Relaxed structures: Ga3AlP2As2

In Ga3AlP2As2, every As atom was replaced by Sb or Bi. Each began in the structure of Ga3AlP2As2, and the atoms and the lattice relaxed within its symmetry.

Ga3AlP2Sb2 (Amm2), held on the lattice of Ga3AlP2As2, relaxed in PBE (VASP):
{"group": "Amm2", "cell": {"a": 3.976, "b": 7.95, "c": 11.246}, "sites": [["Al", "2b", 0.5, 0, 0.482], ["Ga", "2b", 0.5, 0, 0.9881], ["Ga", "4d", 0, 0.2482, 0.7644], ["P", "2a", 0, 0, 0.3738], ["P", "2a", 0, 0, 0.877], ["Sb", "4e", 0.5, 0.2472, 0.6251]]}
